Relaxed structures: Pt2BiTe3

One point defect at a time was put into Pt2BiTe3: Te vacancy; Pt-on-Te antisite; Te-on-Bi antisite. The perfect cell has 36 atoms. Its lattice was held, and the atoms relaxed.

Pt2BiTe3 (started in P-3m1), relaxed in r2SCAN+SOC:
{"group": "P-3", "cell": {"a": 8.117, "c": 5.631}, "sites": [["Bi", "2d", "1/3", "2/3", 0.2832], ["Pt", "1a", 0, 0, 0], ["Pt", "3e", 0, 0.5, 0], ["Te", "6g", 0.1702, 0.8297, 0.7655]]}

A neutral Te vacancy in Pt2BiTe3 (P-3m1), 36-atom cell, relaxed in r2SCAN:
35
Lattice="8.1662 0 5.428 -4.0831 7.0721 5.428 -4.0831 -7.0721 5.428" pbc="T T T"
Te -0.037 -2.384 4.168
Te -2.057 1.17 4.156
Pt -2.07 -3.569 5.447
Pt 2.025 -3.531 5.433
Pt -2.036 3.521 5.418
Pt -4.077 7.049 5.427
Pt -0.06 -0.034 5.466
Pt 4.167 -0.007 5.482
Te 2.089 -1.119 6.623
Te 0.073 2.355 6.616
Te -4.107 -4.692 6.749
Te -2.23 -1.292 6.808
Te 6.147 -1.243 6.765
Te -1.963 5.837 6.753
Bi 4.018 2.342 6.923
Bi 0.042 -4.709 7.016
Bi -4.088 2.357 6.952
Bi -3.98 -2.423 9.287
Bi 4.082 -2.373 9.3
Bi -0.061 4.826 9.313
Te 1.958 -5.858 9.544
Te 2.096 1.235 9.512
Te 4.097 4.655 9.531
Te 0 -2.439 9.551
Te -6.067 1.185 9.562
Te -2.094 1.212 9.551
Pt -0.009 0.014 10.846
Pt 2.041 3.559 10.84
Pt 2.055 -3.525 10.864
Pt -2.007 -3.443 10.904
Pt -4.06 -0.019 10.862
Pt 4.055 -0.002 10.851
Te 2.052 -1.185 12.143
Te 0.011 2.454 12.148
Te -2.09 -1.127 12.222

A neutral Te vacancy in Pt2BiTe3 (P-3m1), 36-atom cell, relaxed in PBEsol:
35
Lattice="8.1237 0 5.2467 -4.0618 7.0353 5.2467 -4.0618 -7.0353 5.2467" pbc="T T T"
Te -0.021 -2.355 3.976
Te -2.035 1.173 3.968
Pt -2.051 -3.538 5.246
Pt -2.027 3.509 5.235
Pt 2.011 -3.521 5.257
Pt -0.055 -0.029 5.296
Pt 4.14 -0.011 5.291
Te 2.077 -1.117 6.444
Te 0.069 2.344 6.449
Te -4.082 -4.663 6.546
Te -2.171 -1.26 6.589
Te 6.119 -1.231 6.579
Te -1.977 5.813 6.552
Bi 4.011 2.325 6.721
Bi 0.015 -4.69 6.811
Bi -4.062 2.345 6.756
Bi 4.05 -2.343 8.948
Bi -3.981 -2.402 8.961
Bi -0.05 4.768 8.977
Te 1.964 -5.843 9.184
Te -0.007 -2.41 9.203
Te -6.05 1.179 9.196
Te -2.077 1.197 9.199
Te 2.069 1.213 9.165
Te 4.069 4.634 9.168
Pt 2.045 -3.507 10.496
Pt -2 -3.436 10.548
Pt -4.051 -0.015 10.497
Pt -0.008 0.008 10.493
Pt 4.045 0.001 10.484
Pt 2.027 3.532 10.482
Pt 4.066 7.017 10.484
Te 2.05 -1.181 11.784
Te 0.007 2.417 11.784
Te -2.078 -1.121 11.858

A neutral Pt-on-Te antisite in Pt2BiTe3 (P-3m1), 36-atom cell, relaxed in r2SCAN:
36
Lattice="8.1662 0 5.428 -4.0831 7.0721 5.428 -4.0831 -7.0721 5.428" pbc="T T T"
Pt 2.14 1.243 4.032
Te -2.062 1.187 4.126
Te -0.009 -2.404 4.158
Pt 2.054 -3.505 5.4
Pt -4.083 0.007 5.428
Pt 0.037 0.022 5.384
Pt 4.094 0.036 5.366
Pt -2.032 3.534 5.402
Pt -2.025 -3.563 5.488
Te 2.085 -1.145 6.635
Te 0.062 2.381 6.606
Te 6.043 -1.17 6.704
Te -4.068 -4.687 6.781
Te -2.149 -1.249 6.784
Te -1.986 5.856 6.773
Bi 4.074 2.359 6.923
Bi -4.091 2.384 6.96
Bi -0.395 -4.973 7.434
Bi -4.009 -2.362 9.268
Bi 4.134 -2.37 9.327
Bi -0.009 4.794 9.267
Te 1.998 -5.832 9.52
Te 0.048 -2.418 9.508
Te 4.085 4.656 9.549
Te -6.051 1.197 9.59
Te -2.105 1.224 9.585
Te 2.099 1.228 9.555
Pt -1.984 -3.532 10.793
Pt 2.018 3.571 10.838
Pt 4.081 7.062 10.85
Pt 2.076 -3.528 10.856
Pt -4.068 -0.014 10.909
Pt 0.009 0.01 10.857
Te 2.088 -1.2 12.147
Te -2.07 -1.25 12.153
Te -0.028 2.45 12.158

A neutral Pt-on-Te antisite in Pt2BiTe3 (P-3m1), 36-atom cell, relaxed in PBEsol:
36
Lattice="8.1237 0 5.2467 -4.0618 7.0353 5.2467 -4.0618 -7.0353 5.2467" pbc="T T T"
Pt 2.102 1.226 3.844
Te -2.042 1.199 3.947
Te 0.002 -2.375 3.966
Pt -4.053 0.015 5.243
Pt 0.035 0.027 5.215
Pt 4.051 0.029 5.189
Pt -2.02 3.533 5.236
Pt -2.008 -3.53 5.268
Pt 2.01 -3.515 5.25
Te 0.058 2.372 6.445
Te 6.009 -1.162 6.519
Te 2.064 -1.15 6.47
Te -4.008 -4.676 6.606
Te -2.084 -1.217 6.556
Te -1.998 5.874 6.594
Bi 4.059 2.339 6.727
Bi -4.064 2.374 6.765
Bi -0.33 -4.908 7.114
Bi -4.004 -2.359 8.944
Bi 4.091 -2.34 8.976
Bi -0.025 4.731 8.954
Te 1.997 -5.815 9.182
Te 0.048 -2.392 9.171
Te -6.04 1.188 9.212
Te -2.084 1.203 9.219
Te 2.077 1.214 9.2
Te 4.059 4.634 9.198
Pt -1.978 -3.527 10.442
Pt 2.075 -3.515 10.507
Pt -4.051 -0.013 10.522
Pt 0.006 -0.001 10.498
Pt 2.002 3.542 10.49
Pt 4.053 7.027 10.482
Te -2.062 -1.242 11.784
Te 2.086 -1.193 11.789
Te -0.035 2.402 11.797

A neutral Te-on-Bi antisite in Pt2BiTe3 (P-3m1), 36-atom cell, relaxed in r2SCAN:
{"group": "R3", "cell": {"a": 14.144, "c": 16.284}, "sites": [["Bi", "3a", 0, 0, 0.0964], ["Bi", "3a", 0, 0, 0.7619], ["Bi", "9b", 0.0001, 0.6705, 0.24], ["Pt", "9b", 0.0001, 0.3343, 0.3333], ["Pt", "9b", 0.0009, 0.8363, 0.3335], ["Pt", "9b", 0.001, 0.8335, 0.0005], ["Pt", "9b", 0.1674, 0.1657, 0.6665], ["Te", "3a", 0, 0, 0.4274], ["Te", "9b", 0.0002, 0.5058, 0.4136], ["Te", "9b", 0.0007, 0.5021, 0.079], ["Te", "9b", 0.0018, 0.1643, 0.587], ["Te", "9b", 0.1625, 0.0011, 0.9205], ["Te", "9b", 0.163, 0.8287, 0.0801], ["Te", "9b", 0.164, 0.0008, 0.2509]]}

A neutral Te-on-Bi antisite in Pt2BiTe3 (P-3m1), 36-atom cell, relaxed in PBEsol:
{"group": "R3", "cell": {"a": 14.071, "c": 15.74}, "sites": [["Bi", "3a", 0, 0, 0.4302], ["Bi", "3a", 0, 0, 0.7643], ["Bi", "9b", 0, 0.6704, 0.9047], ["Pt", "9b", 0.0003, 0.3343, 0.9998], ["Pt", "9b", 0.0007, 0.8363, 0.0013], ["Pt", "9b", 0.0007, 0.8334, 0.6668], ["Pt", "9b", 0.1671, 0.1658, 0.3327], ["Te", "3a", 0, 0, 0.0958], ["Te", "9b", 0.0002, 0.5047, 0.0825], ["Te", "9b", 0.0014, 0.1644, 0.2501], ["Te", "9b", 0.1633, 0.0009, 0.5842], ["Te", "9b", 0.1638, 0.8302, 0.7495], ["Te", "9b", 0.1645, 0.0006, 0.916], ["Te", "9b", 0.1651, 0.8317, 0.0821]]}

A neutral Te-on-Bi antisite in Pt2BiTe3 (P-3m1), 36-atom cell, relaxed in r2SCAN+SOC:
{"group": "R3", "cell": {"a": 14.06, "c": 16.894}, "sites": [["Bi", "3a", 0, 0, 0.427], ["Bi", "3a", 0, 0, 0.7614], ["Bi", "9b", 0, 0.6704, 0.9082], ["Pt", "9b", 0.0001, 0.334, 0.9999], ["Pt", "9b", 0.0005, 0.8335, 0.6671], ["Pt", "9b", 0.0005, 0.836, 0.0008], ["Pt", "9b", 0.1668, 0.1658, 0.3327], ["Te", "3a", 0, 0, 0.0919], ["Te", "9b", 0.0006, 0.5045, 0.0779], ["Te", "9b", 0.001, 0.1643, 0.2546], ["Te", "9b", 0.1632, 0.0006, 0.5889], ["Te", "9b", 0.1633, 0.8298, 0.7451], ["Te", "9b", 0.1645, 0.0005, 0.9205], ["Te", "9b", 0.1648, 0.8311, 0.0774]]}
